Relaxed structures: GeO2

A uniaxial stress strained GeO2 along [001]. Positive strain is tensile. The atoms and the rest of the lattice relaxed, so that the only stress is the imposed one.

GeO2 (P42/mnm), -0.8% uniaxial strain along [001], relaxed in r2SCAN (VASP):
{"group": "P4_2/mnm", "cell": {"a": 4.426, "c": 2.855}, "sites": [["Ge", "2a", 0, 0, 0], ["O", "4f", 0.1941, 0.8059, 0.5]]}

GeO2 (P42/mnm), -0.8% uniaxial strain along [001], relaxed in PBEsol (Quantum ESPRESSO):
{"group": "P4_2/mnm", "cell": {"a": 4.443, "c": 2.863}, "sites": [["Ge", "2a", 0, 0, 0], ["O", "4f", 0.1936, 0.8064, 0.5]]}

GeO2 (P42/mnm), -0.8% uniaxial strain along [001], relaxed in PBEsol+D3(BJ) (GPAW):
{"group": "P4_2/mnm", "cell": {"a": 4.428, "c": 2.864}, "sites": [["Ge", "2a", 0, 0, 0], ["O", "4f", 0.1943, 0.8057, 0.5]]}

GeO2 (P42/mnm), -0.8% uniaxial strain along [001], relaxed in LDA (SIESTA):
{"group": "P4_2/mnm", "cell": {"a": 4.414, "c": 2.886}, "sites": [["Ge", "2a", 0, 0, 0], ["O", "4f", 0.194, 0.806, 0.5]]}

GeO2 (P42/mnm), +0.8% uniaxial strain along [001], relaxed in r2SCAN (VASP):
{"group": "P4_2/mnm", "cell": {"a": 4.402, "c": 2.901}, "sites": [["Ge", "2a", 0, 0, 0], ["O", "4f", 0.1942, 0.8058, 0.5]]}

GeO2 (P42/mnm), +0.8% uniaxial strain along [001], relaxed in PBEsol (Quantum ESPRESSO):
{"group": "P4_2/mnm", "cell": {"a": 4.418, "c": 2.909}, "sites": [["Ge", "2a", 0, 0, 0], ["O", "4f", 0.1938, 0.8062, 0.5]]}

GeO2 (P42/mnm), +0.8% uniaxial strain along [001], relaxed in PBEsol+D3(BJ) (GPAW):
{"group": "P4_2/mnm", "cell": {"a": 4.403, "c": 2.911}, "sites": [["Ge", "2a", 0, 0, 0], ["O", "4f", 0.1942, 0.8058, 0.5]]}

GeO2 (P42/mnm), +0.8% uniaxial strain along [001], relaxed in LDA (SIESTA):
{"group": "P4_2/mnm", "cell": {"a": 4.389, "c": 2.932}, "sites": [["Ge", "2a", 0, 0, 0], ["O", "4f", 0.194, 0.806, 0.5]]}

GeO2 (P42/mnm), +1.6% uniaxial strain along [001], relaxed in r2SCAN (VASP):
{"group": "P4_2/mnm", "cell": {"a": 4.391, "c": 2.924}, "sites": [["Ge", "2a", 0, 0, 0], ["O", "4f", 0.1943, 0.8057, 0.5]]}

GeO2 (P42/mnm), +1.6% uniaxial strain along [001], relaxed in PBEsol (Quantum ESPRESSO):
{"group": "P4_2/mnm", "cell": {"a": 4.405, "c": 2.932}, "sites": [["Ge", "2a", 0, 0, 0], ["O", "4f", 0.1939, 0.8061, 0.5]]}

GeO2 (P42/mnm), +1.6% uniaxial strain along [001], relaxed in PBEsol+D3(BJ) (GPAW):
{"group": "P4_2/mnm", "cell": {"a": 4.391, "c": 2.934}, "sites": [["Ge", "2a", 0, 0, 0], ["O", "4f", 0.1942, 0.8058, 0.5]]}

GeO2 (P42/mnm), +1.6% uniaxial strain along [001], relaxed in LDA (SIESTA):
{"group": "P4_2/mnm", "cell": {"a": 4.377, "c": 2.955}, "sites": [["Ge", "2a", 0, 0, 0], ["O", "4f", 0.1941, 0.8059, 0.5]]}

GeO2 (P42/mnm), +1.6% uniaxial strain along [001], other dimensions held, relaxed in r2SCAN (VASP):
{"group": "P4_2/mnm", "cell": {"a": 4.414, "c": 2.924}, "sites": [["Ge", "2a", 0, 0, 0], ["O", "4f", 0.194, 0.806, 0.5]]}

GeO2 (P42/mnm), +1.6% uniaxial strain along [001], other dimensions held, relaxed in PBEsol (Quantum ESPRESSO):
{"group": "P4_2/mnm", "cell": {"a": 4.431, "c": 2.932}, "sites": [["Ge", "2a", 0, 0, 0], ["O", "4f", 0.1935, 0.8065, 0.5]]}

GeO2 (P42/mnm), +1.6% uniaxial strain along [001], other dimensions held, relaxed in PBEsol+D3(BJ) (GPAW):
{"group": "P4_2/mnm", "cell": {"a": 4.415, "c": 2.934}, "sites": [["Ge", "2a", 0, 0, 0], ["O", "4f", 0.1939, 0.8061, 0.5]]}

GeO2 (P42/mnm), +1.6% uniaxial strain along [001], other dimensions held, relaxed in LDA (SIESTA):
{"group": "P4_2/mnm", "cell": {"a": 4.401, "c": 2.955}, "sites": [["Ge", "2a", 0, 0, 0], ["O", "4f", 0.1938, 0.8062, 0.5]]}
